Relaxed structures: MgSn5O6

Sheets with different numbers of (001) layers were taken from layered MgSn5O6, stacked as in the bulk. Indices refer to the conventional cell of the ordered crystal (Pmm2). Each sheet stands free in vacuum, and its atoms and in-plane lattice relaxed.

MgSn5O6 (Pmm2), relaxed in r2SCAN+D3(BJ):
{"group": "Pmm2", "cell": {"a": 3.783, "b": 11.403, "c": 4.777}, "sites": [["Mg", "1b", 0, 0.5, 0.1313], ["O", "1a", 0, 0, 0.0084], ["O", "1d", 0.5, 0.5, 0.0106], ["O", "2g", 0, 0.331, 0.0105], ["O", "2h", 0.5, 0.1672, 0.0059], ["Sn", "1c", 0.5, 0, 0.7666], ["Sn", "2g", 0, 0.1671, 0.248], ["Sn", "2h", 0.5, 0.3332, 0.7772]]}

MgSn5O6 (Pmm2), relaxed in rVV10:
{"group": "Pmm2", "cell": {"a": 3.864, "b": 11.741, "c": 4.917}, "sites": [["Mg", "1b", 0, 0.5, 0.1087], ["O", "1a", 0, 0, 0.0149], ["O", "1d", 0.5, 0.5, 0.0006], ["O", "2g", 0, 0.3321, 0.0133], ["O", "2h", 0.5, 0.1669, 0.0096], ["Sn", "1c", 0.5, 0, 0.7758], ["Sn", "2g", 0, 0.1678, 0.2494], ["Sn", "2h", 0.5, 0.3307, 0.7776]]}

A sheet of MgSn5O6 (Pmm2), 1 layer, relaxed in r2SCAN+D3(BJ):
12
Lattice="11.1678 0 0 0 3.8565 0 0 0 15.3288" pbc="T T F"
Sn 1.891 0 6.43
Sn 9.276 0 6.43
Mg 5.584 0 7.413
O 1.833 1.928 7.524
O 9.335 1.928 7.524
O 0 0 7.584
O 3.637 0 7.739
O 7.531 0 7.739
O 5.584 1.928 7.878
Sn 0 1.928 8.72
Sn 3.581 1.928 8.867
Sn 7.587 1.928 8.867

A sheet of MgSn5O6 (Pmm2), 1 layer, relaxed in rVV10 (doubtful: it relaxed to a cell whose proportions differ from the given one's by over 8%):
12
Lattice="11.9109 0 0 0 3.7577 0 0 0 15.3288" pbc="T T F"
Sn 2.057 0 6.358
Sn 9.854 0 6.358
O 0 0 7.401
Mg 5.955 0 7.534
O 3.95 0 7.645
O 7.96 0 7.645
O 1.97 1.879 7.56
O 9.941 1.879 7.56
O 5.955 1.879 8.172
Sn 0 1.879 8.658
Sn 3.793 1.879 8.911
Sn 8.118 1.879 8.911

A sheet of MgSn5O6 (Pmm2), 2 layers, relaxed in r2SCAN+D3(BJ):
24
Lattice="11.2676 0 0 0 3.8309 0 0 0 20.2466" pbc="T T F"
Sn 1.873 0 6.562
Sn 9.395 0 6.562
Mg 5.634 0 7.231
O 5.634 1.915 7.626
O 0 0 7.724
O 3.709 0 7.732
O 7.559 0 7.732
O 1.878 1.915 7.696
O 9.39 1.915 7.696
Sn 3.731 1.915 8.837
Sn 7.537 1.915 8.837
Sn 0 1.915 8.887
Sn 1.894 0 11.369
Sn 9.374 0 11.369
Mg 5.634 0 12.155
O 0 0 12.511
O 1.846 1.915 12.46
O 9.421 1.915 12.46
O 3.689 0 12.582
O 7.578 0 12.582
O 5.634 1.915 12.719
Sn 0 1.915 13.653
Sn 3.669 1.915 13.729
Sn 7.599 1.915 13.729

A sheet of MgSn5O6 (Pmm2), 2 layers, relaxed in rVV10:
24
Lattice="11.7244 0 0 0 3.8558 0 0 0 20.2466" pbc="T T F"
Sn 1.964 0 6.432
Sn 9.76 0 6.432
Mg 5.862 0 7.246
O 0 0 7.579
O 3.879 0 7.613
O 7.846 0 7.613
O 1.949 1.928 7.613
O 9.776 1.928 7.613
O 5.862 1.928 7.713
Sn 0 1.928 8.782
Sn 3.843 1.928 8.798
Sn 7.881 1.928 8.798
Sn 1.977 0 11.402
Sn 9.747 0 11.402
Mg 5.862 0 12.298
O 0 0 12.537
O 3.871 0 12.615
O 7.854 0 12.615
O 1.927 1.928 12.553
O 9.797 1.928 12.553
O 5.862 1.928 12.867
Sn 0 1.928 13.726
Sn 3.802 1.928 13.821
Sn 7.922 1.928 13.821
